Crystal record: Fe2PtAlC (P4/mmm)

This crystal was built from Fe2NiAlC (P4/mmm) by replacing Ni by Pt.

PBEsol: plane-wave DFT (VASP), gave the structure
HSE06: hybrid DFT (our DFT code), relaxed for itself

Computing times, on virtual CPUs of a shared AMD EPYC server
Method | k-points | One run
PBEsol (VASP) | 11×11×11 | not given
MS-PBEl (VASP) | 11×11×11 | not given
r2SCAN (our DFT code) | 11×11×11 | 53 s on 1 CPU
HSE06 (our DFT code) | 9×9×9 | 40 s on 8 CPUs
PBEsol+DMFT (w2dynamics) | 16×16×14 | not given
One run is the wall time to compute the 5-atom cell from scratch, at fixed geometry with those k-points, plus any analysis of its bands, orbitals and charges, which differs between methods. DMFT's k-points and times are for primitive cells, which can have fewer atoms, and one run covers its bands and all the iterations of its loop.

A machine-learned potential finds that this structure, once disturbed, distorts and gains at least 45 meV per atom. The formation energy's elemental references include diamond-cubic C. The anisotropy is the energy with the spins across an axis, as a mean over such directions, less that with them along it. Here that axis is the crystal's main axis of symmetry. It is the spin-orbit part alone, with no dipolar or shape energy, for a perfectly ordered crystal at 0 K, from the magnetic force theorem on a finer k-mesh than the one listed (in the first method, 17×17×16). In tests on 17 metals, PBEsol gave the measured sign for 16, but came within a factor of two for only 10. HSE06 tends to make a metal's bands too wide and its moments too large, so a GGA is often nearer to measurement. Bulk Fe2PtAlC was computed with parallel spins. At its relaxed geometry under PBEsol, the lower of two antiparallel starts ends within 15 meV per magnetic atom, so the true order is left open.

The crystal is tetragonal (P4/mmm). Its primitive cell in fractional coordinates:
a, b, c = 3.752, 3.752, 4.112 Å; α, β, γ = 90°, 90°, 90°
C 0 0 0.5
Al 0.5 0.5 0
Fe 0 0.5 0.5
Fe 0.5 0 0.5
Pt 0 0 0

Method | Formation energy (eV/atom) | Spin moment per atom (μB) | Volume per atom (Å³) | Magnetocrystalline anisotropy (positive for an easy axis), in meV/atom
PBEsol | −0.123 | 0.54 | 11.58 | −0.427
HSE06 | n/a | 1.03 | n/a | n/a

It has no band gap in PBEsol, and the states at the Fermi level are mainly Fe d. It has none in HSE06 either. In GPAW, PBEsol gives a magnetocrystalline anisotropy (positive for an easy axis) of −0.369 meV/atom. LDA in our DFT code disagrees on the spin moment per atom, giving 0.25 μB. Dynamical mean-field theory (PBEsol+DMFT in w2dynamics; U = 6.6 eV and J = 0.82 eV on Fe d) describes the paramagnet at 600 K. Such results depend on U and J. The paramagnet is a metal whose quasiparticles are damped, so its mass enhancement is rough. It has a mass enhancement of 2.5 and unscreened d moments of up to 1.0 μB.

At 0 K, PBEsol finds no imaginary vibration at the zone centre, though r2SCAN in our DFT code finds it unstable, with imaginary vibration at the zone centre (down to 68i cm⁻¹).